Computed properties of Mg2ZnGeO4 (C2/m)

The starting structure is that of MgZnO2 (R-3m), with 1/2 of the Zn replaced by Ge in one ordered arrangement.

Structure relaxed by r2SCAN in the program VASP. Also run on that structure: the hybrid HSE06 (VASP). Relaxed separately: PBEsol (VASP).

Computing times, on virtual CPUs of a shared Intel Xeon server
Method | k-points | One run
r2SCAN (VASP) | 9×9×5 | not given
PBEsol (VASP) | 9×9×5 | not given
MS2 (GPAW) | 9×9×5 | 21 min on 6 CPUs
mBEEF (VASP) | 9×9×5 | not given
DD-RSH-CAM (VASP) | 5×5×3 | not given
HSE06 (VASP) | 5×5×3 | not given
RPA@r2SCAN (VASP) | n/a | not given
HSE06+BSE (VASP) | 9×9×5 | not given
One run is the wall time to compute the 8-atom cell from scratch, at fixed geometry with those k-points, plus any analysis of its bands, orbitals and charges, which differs between methods. One run of DD-RSH-CAM (VASP) leaves out the run for its permittivity. Semilocal runs correct the energies, forces and stresses of HSE06 (VASP) for a coarse k-mesh, and a single run's time leaves them out. The time of a method with +BSE in its name includes its semilocal bands and screening, but not the run whose gap it borrows. The RPA's time for a cell covers about twenty starts of its program, on the primitive cell and several k-meshes, which count as one run.

A machine-learned potential finds that this structure, once disturbed, distorts and gains at least 121 meV per atom. Optical values are for the mean permittivity over polarisations, from direct transitions, broadened by 0.1 eV or more, and lack excitons, local fields and phonons. They have a k-mesh of their own (16×16×10), which can leave them a few per cent off. For HSE06 they come from the transitions of r2SCAN, all moved by the difference between the direct gaps, which can jump by a few tenths of an eV where that gap changes its k-point or its bands. The onset of absorption is not the band gap. In tests on known crystals, it was typically 23% too low in PBEsol and 8% too low in r2SCAN, but 9% too high with the hybrid HSE06. In tests on transparent crystals, the index at 589 nm was typically 11% too high in PBEsol and 6% too high in r2SCAN, and 3 or 4% off with the hybrid HSE06. The HSE06 k-mesh is coarse, which can put its gap about 0.05 eV off.

data_Mg2ZnGeO4
_symmetry_space_group_name_H-M 'C2/m'
_symmetry_Int_Tables_number 12
_cell_length_a 10.317
_cell_length_b 3.058
_cell_length_c 5.364
_cell_angle_alpha 90
_cell_angle_beta 99.86
_cell_angle_gamma 90
loop_
_atom_site_label
_atom_site_fract_x
_atom_site_fract_y
_atom_site_fract_z
O1 0.8699 0 0.1081
O2 0.3583 0 0.6346
Mg1 0.2517 0 0.2472
Zn1 0 0.5 0
Ge1 0 0 0.5

Mg has 6 O at 2.07 to 2.18 Å; Zn has 6 O at 2.18 to 2.24 Å; Ge has 6 O at 2.29 to 2.31 Å.

Property | Method and value
Band gap (eV) | r2SCAN gives 2.36, HSE06 gives 3.01, PBEsol gives 2.04
Formation energy (eV/atom) | r2SCAN gives −1.969, PBEsol gives −1.877
Volume per atom (Å³) | r2SCAN gives 10.42, PBEsol gives 10.42
Onset of strong absorption (10 per μm), in eV | r2SCAN gives 3.03, HSE06 gives 3.74, PBEsol gives 2.72
Reflectance at 589 nm (%) | r2SCAN gives 16.9, HSE06 gives 14.6, PBEsol gives 20.4
Refractive index at 589 nm | r2SCAN gives 2.40, HSE06 gives 2.24, PBEsol gives 2.65

In r2SCAN the gap is indirect; the valence edge is mainly O p and Ge s; the conduction edge is mainly Ge p and O p. Excitons were added by the Bethe-Salpeter equation (HSE06+BSE, in VASP), on r2SCAN bands moved rigidly to the gap of HSE06. In tests, such excitons' binding energies lay 10 to 90% above those of published calculations. The ions are held still. In a polar crystal their screening weakens the real binding, at times severalfold if it is well under 1 eV. The equation's k-mesh and limited bands can put its refractive index 5% off, or 10% near the absorption edge. HSE06's gap is often 1 to 3 eV too narrow in a wide-gap crystal, and about 1 eV in a thin film, which puts the excitons too low by as much, and an index up to 15% too high. In HSE06+BSE, the lowest direct exciton's binding energy is 0.73 eV, the lowest bright exciton's energy is 2.80 eV, the onset of strong absorption is 2.66 eV and the mean refractive index at 589 nm is 2.46. The binding energy counts from the smallest direct gap, and that exciton is bright.

At 0 K, PBEsol finds it unstable, with imaginary vibration at the zone centre (down to 77i cm⁻¹). The RPA's numerical error is about 5 meV per atom in a crystal with a clear gap and 15 in one without, or at times three times that, so it doesn't resolve smaller differences. In RPA@r2SCAN (VASP), at the r2SCAN geometry, this crystal's formation energy from the elements is −1.984 eV/atom.